Tetragonal Sr2AuO4 from first principles

This crystal was built from Sr2CuO4 (I4/mmm) by replacing Cu by Au.

r2SCAN: meta-GGA DFT (our DFT code), gave the structure
HSE06: hybrid DFT (our DFT code), relaxed for itself
PBEsol: plane-wave DFT (our DFT code), relaxed for itself

Computing times, on virtual CPUs of a shared AMD EPYC server
Method | k-points | One run
r2SCAN (our DFT code) | 9×9×9 | 50 s on 1 CPU
r2SCAN (VASP) | 9×9×9 | not given
PBEsol (our DFT code) | 9×9×9 | 29 s on 1 CPU
r2SCAN+rVV10 (our DFT code) | 9×9×9 | 32 s on 1 CPU
MS-PBEl (VASP) | 9×9×9 | not given
HSE06 (our DFT code) | 7×7×7 | 35 s on 4 CPUs
HISS (our DFT code) | 7×7×7 | 34 s on 4 CPUs
One run is the wall time to compute the 7-atom cell from scratch, at fixed geometry with those k-points, plus any analysis of its bands, orbitals and charges, which differs between methods.

A machine-learned potential finds that this structure, once disturbed, distorts and gains at least 30 meV per atom. HSE06 tends to make a metal's bands too wide and its moments too large, so a GGA is often nearer to measurement. The density of states is a broadened average over interpolated bands, and can be 20% or more from the value at the Fermi level itself.

The crystal is tetragonal (I4/mmm). Its primitive cell in POSCAR format:
Sr2AuO4
1.0
0 -4.1007 0
-4.1007 0 0
2.0504 -2.0504 -6.1618
O Au Sr
4 1 2
Direct
0.5 0 0
0 0.5 0
0.1644 0.8356 0.6713
0.8356 0.1644 0.3287
0 0 0
0.3583 0.6417 0.2834
0.6417 0.3583 0.7166

Formation energy (eV/atom): r2SCAN gives −1.829, HSE06 gives −1.551, PBEsol gives −1.725
Volume per atom (Å³): r2SCAN gives 14.80, HSE06 gives 14.72, PBEsol gives 14.56
Bulk modulus (GPa): HSE06 gives 122, PBEsol gives 122
Density of states at E_F (states/eV per atom): r2SCAN gives 0.07, HSE06 gives 0.05, PBEsol gives 0.08
Shear modulus (GPa): PBEsol gives 56
Debye temperature from elasticity (K): PBEsol gives 381

It has no band gap in r2SCAN, and the states at the Fermi level are mainly O p and Au d. It has none in HSE06 or HISS either.

At 0 K, r2SCAN finds no imaginary vibration at the zone centre, though the machine-learned potential MACE-MPA-0 finds it unstable, with imaginary vibration in a supercell of 56 atoms (down to 133i cm⁻¹).